NaZr3O6 (Cm)

NaZr3O6 was built from LiTi3O6 (Cm) by replacing Ti by Zr, then replacing Li by Na.

How was it computed?
The geometry is from r2SCAN (VASP, 520 eV cutoff) under symmetry constraints. Single-point runs followed with the hybrid HSE06 (VASP). Values from the machine-learned potential SevenNet-l3i5 follow a separate relaxation.

Computing times, on virtual CPUs of a shared Intel Xeon server
Method | k-points | One run
r2SCAN (VASP) | 10×6×10 | 4.2 min on 4 CPUs
HSE06 (VASP) | 10×6×10 | 4.7 h on 16 CPUs
SevenNet-l3i5 | n/a | under 1 s on 1 CPU
One run is the wall time to compute the 10-atom cell from scratch, at fixed geometry with those k-points, plus any analysis of its bands, orbitals and charges, which differs between methods. HSE06 (VASP) takes its exact exchange from every second k-point along each axis.

HSE06 tends to make a metal's bands too wide and its moments too large, so a GGA is often nearer to measurement. The density of states is a broadened average over interpolated bands, and can be 20% or more from the value at the Fermi level itself.

Where are the atoms?
The crystal is monoclinic (Cm). Its primitive cell in POSCAR format:
NaZr3O6
1.0
0 3.2074 0
-0.2242 0 5.5824
7.2043 -1.6037 0.0006
Na O Zr
1 6 3
Direct
0.0033 0.983 0.0066
0.0149 0.6059 0.0297
0.2062 0.0973 0.4124
0.3687 0.7925 0.7374
0.5532 0.2522 0.1065
0.7009 0.6147 0.4018
0.8753 0.2514 0.7507
0.1379 0.4153 0.2758
0.4318 0.4634 0.8636
0.782 0.9357 0.564

What is known of its stability?
At 0 K, SevenNet-l3i5 finds no imaginary vibration in a supercell of 80 atoms.

What does the calculation predict?
Method | Formation energy (eV/atom) | Volume per atom (Å³) | Bulk modulus (GPa) | Density of states at E_F (states/eV per atom)
r2SCAN | −3.311 | 12.90 | n/a | 0.33
HSE06 | n/a | n/a | n/a | 0.17
SevenNet-l3i5 | −2.939 | 13.43 | 143 | n/a

It has no band gap in r2SCAN, and the states at the Fermi level are mainly Zr d. It has none in HSE06 either.